Relaxed structures: Li5TaO5

One point defect at a time was put into Li5TaO5: Li vacancy (site 1 of 3); Ta-on-Li antisite (site 2 of 3); Ta interstitial. The perfect cell has 33 atoms. Its lattice was held, and the atoms relaxed.

Li5TaO5 (C2/m), relaxed in PBEsol:
{"group": "C2/m", "cell": {"a": 9.69, "b": 3.995, "c": 5.787, "beta": 108.63}, "sites": [["Li", "2c", 0, 0, 0.5], ["Li", "4i", 0.1917, 0.5, 0.8612], ["Li", "4i", 0.2131, 0.5, 0.3454], ["O", "2b", 0, 0.5, 0], ["O", "4i", 0.1462, 0, 0.8262], ["O", "4i", 0.157, 0, 0.3182], ["Ta", "2a", 0, 0, 0]]}

A neutral Li vacancy (site 1 of 3) in Li5TaO5 (C2/m), 33-atom cell, spin-polarized, relaxed in PBEsol:
32
Lattice="2.9932 -1.9974 5.4852 -1.852 3.9949 5.4823 -4.8452 -5.9923 -0.0029" pbc="T T T"
Li -2.109 -1.988 0.769
O -3.915 -6.02 1.685
Li -3.404 -4.079 1.957
Li -0.753 0.003 2.72
Li -0.956 -3.997 2.756
Li -3.305 -1.952 3.569
O -2.742 -3.822 3.746
O -2.837 -0.009 3.764
O -0.112 -3.991 4.541
O -4.967 -2.009 4.512
O -0.181 0.011 4.54
Li -4.527 -4.045 4.663
Li 0.303 -1.937 4.664
O -1.812 -5.988 5.488
Ta -1.851 -4.004 5.469
Ta -1.874 0.01 5.493
O -1.859 -1.988 5.562
O -1.897 1.991 5.551
Li 0.891 0.008 6.18
Li -3.973 -2.016 6.256
O -3.596 -4.027 6.411
O 1.256 -1.952 6.423
O -3.625 -0.012 6.453
O -0.927 -3.959 7.229
O -0.944 -0.011 7.247
Li -0.419 -1.992 7.364
Li -0.411 2.056 7.402
Li -2.801 -4.006 8.211
Li -0.305 -0.043 9.07
O 0.239 1.833 9.206
Li -1.635 -2.002 10.237
Ta -3.715 -3.98 10.928

A neutral Ta-on-Li antisite (site 2 of 3) in Li5TaO5 (C2/m), 33-atom cell, relaxed in PBEsol:
33
Lattice="2.9932 -1.9974 5.4852 -1.852 3.9949 5.4823 -4.8452 -5.9923 -0.0029" pbc="T T T"
Li -2.146 -2.008 0.756
O -3.842 -5.98 1.73
Li -3.489 -3.961 1.926
Li -0.95 -0.012 2.783
Li -3.071 -6.002 3.521
Li -3.304 -1.98 3.473
O -2.755 -0.036 3.715
O -2.798 -3.891 3.752
O -0.093 -4.008 4.535
O -0.076 0.014 4.485
Li -4.603 -4.085 4.635
O -4.904 -1.994 4.631
Li 0.261 -1.998 4.703
O -1.899 -6.02 5.463
Ta -1.846 -4.002 5.473
Ta 2.932 -2.005 5.519
Ta -1.824 0.011 5.469
O -1.838 2.018 5.496
O -1.632 -1.996 5.608
Ta -3.613 -1.979 6.248
Li 0.875 -0.002 6.222
O -3.714 -4.034 6.428
O -3.694 0.056 6.427
O 1.238 -2.011 6.478
O -0.964 0.025 7.235
O -1.012 -4.045 7.25
Li -0.496 -1.976 7.398
Li -0.506 1.949 7.412
Li -2.858 -3.837 8.274
Li -2.81 -0.135 8.29
Li -0.291 0 9.071
O 0.204 1.933 9.251
Li -1.68 -1.927 10.001

A neutral Ta interstitial in Li5TaO5 (C2/m), 33-atom cell, spin-polarized, relaxed in PBEsol:
34
Lattice="2.9932 -1.9974 5.4852 -1.852 3.9949 5.4823 -4.8452 -5.9923 -0.0029" pbc="T T T"
Li -2.292 -2.097 0.801
O -3.947 -6.199 1.741
Li -3.655 -4.057 1.821
Li -0.45 -1.52 1.857
Li -1.146 0.191 2.975
Li -3.368 -6.089 3.548
O -2.894 -4.115 3.609
Li -3.224 -2.036 3.561
O -2.799 -0.079 3.818
O -4.941 -2.103 4.527
O 0.036 -4.076 4.565
O -0.148 -0.052 4.608
Li 0.222 -2.001 4.739
Li -4.618 -4.099 4.754
Ta -1.854 -4.025 5.41
O -1.83 -6.056 5.502
O -1.868 -2.069 5.497
O -1.898 1.933 5.508
Ta -1.911 -0.073 5.639
Li -4.003 -2.153 6.301
Li 0.899 -0.083 6.253
O -3.571 -4.097 6.408
O -3.831 -0.134 6.438
O 1.301 -2.125 6.525
O -0.966 -4.041 7.21
O -0.806 -0.092 7.41
Li -0.429 -2.108 7.458
Li -0.202 1.82 7.462
Li -2.648 -3.897 8.157
Ta -2.798 -0.094 8.232
Li -0.13 -0.103 9.242
O 0.186 1.951 9.252
Li -1.558 -2.129 10.149
Ta -3.678 -4.006 10.902
